Relaxed structures: Hf3ZrO8

A uniaxial stress strained Hf3ZrO8 along [001]. Positive strain is tensile. Indices refer to the conventional cell of the ordered crystal (Amm2). On the tetragonal axes of the simpler crystal in which Zr and Hf aren't told apart, [001] is of the type <001>. The atoms and the rest of the lattice relaxed, so that the only stress is the imposed one.

Hf3ZrO8 (Amm2), relaxed in PBE (VASP):
{"group": "Amm2", "cell": {"a": 3.598, "b": 7.193, "c": 10.483}, "sites": [["Hf", "2b", 0.5, 0, 0.4993], ["Hf", "4d", 0, 0.2497, 0.75], ["O", "2a", 0, 0, 0.1535], ["O", "2a", 0, 0, 0.4033], ["O", "2a", 0, 0, 0.653], ["O", "2a", 0, 0, 0.9012], ["O", "4e", 0.5, 0.2475, 0.3468], ["O", "4e", 0.5, 0.2485, 0.5978], ["Zr", "2b", 0.5, 0, 0.0006]]}

Hf3ZrO8 (Amm2), -1% uniaxial strain along [001], relaxed in PBE (VASP):
{"group": "Amm2", "cell": {"a": 3.601, "b": 7.2, "c": 10.378}, "sites": [["Hf", "2b", 0.5, 0, 0.4993], ["Hf", "4d", 0, 0.2497, 0.75], ["O", "2a", 0, 0, 0.152], ["O", "2a", 0, 0, 0.4018], ["O", "2a", 0, 0, 0.6515], ["O", "2a", 0, 0, 0.8998], ["O", "4e", 0.5, 0.2475, 0.3483], ["O", "4e", 0.5, 0.2485, 0.5992], ["Zr", "2b", 0.5, 0, 0.0006]]}

Hf3ZrO8 (Amm2), -0.5% uniaxial strain along [001], relaxed in PBE (VASP):
{"group": "Amm2", "cell": {"a": 3.6, "b": 7.196, "c": 10.431}, "sites": [["Hf", "2b", 0.5, 0, 0.4993], ["Hf", "4d", 0, 0.2497, 0.75], ["O", "2a", 0, 0, 0.1527], ["O", "2a", 0, 0, 0.4025], ["O", "2a", 0, 0, 0.6522], ["O", "2a", 0, 0, 0.9005], ["O", "4e", 0.5, 0.2475, 0.3475], ["O", "4e", 0.5, 0.2485, 0.5985], ["Zr", "2b", 0.5, 0, 0.0006]]}

Hf3ZrO8 (Amm2), +0.5% uniaxial strain along [001], relaxed in PBE (VASP):
{"group": "Amm2", "cell": {"a": 3.596, "b": 7.189, "c": 10.536}, "sites": [["Hf", "2b", 0.5, 0, 0.4993], ["Hf", "4d", 0, 0.2497, 0.75], ["O", "2a", 0, 0, 0.1542], ["O", "2a", 0, 0, 0.404], ["O", "2a", 0, 0, 0.6538], ["O", "2a", 0, 0, 0.9019], ["O", "4e", 0.5, 0.2475, 0.3461], ["O", "4e", 0.5, 0.2485, 0.5971], ["Zr", "2b", 0.5, 0, 0.0006]]}

Hf3ZrO8 (Amm2), +1% uniaxial strain along [001], relaxed in PBE (VASP):
{"group": "Amm2", "cell": {"a": 3.595, "b": 7.186, "c": 10.588}, "sites": [["Hf", "2b", 0.5, 0, 0.4993], ["Hf", "4d", 0, 0.2497, 0.75], ["O", "2a", 0, 0, 0.1548], ["O", "2a", 0, 0, 0.4047], ["O", "2a", 0, 0, 0.6545], ["O", "2a", 0, 0, 0.9026], ["O", "4e", 0.5, 0.2475, 0.3453], ["O", "4e", 0.5, 0.2485, 0.5963], ["Zr", "2b", 0.5, 0, 0.0006]]}

Hf3ZrO8 (Amm2), +1% uniaxial strain along [001], other dimensions held, relaxed in PBE (VASP):
{"group": "Amm2", "cell": {"a": 3.598, "b": 7.193, "c": 10.588}, "sites": [["Hf", "2b", 0.5, 0, 0.4993], ["Hf", "4d", 0, 0.2497, 0.75], ["O", "2a", 0, 0, 0.155], ["O", "2a", 0, 0, 0.4048], ["O", "2a", 0, 0, 0.6546], ["O", "2a", 0, 0, 0.9027], ["O", "4e", 0.5, 0.2475, 0.3452], ["O", "4e", 0.5, 0.2485, 0.5962], ["Zr", "2b", 0.5, 0, 0.0006]]}
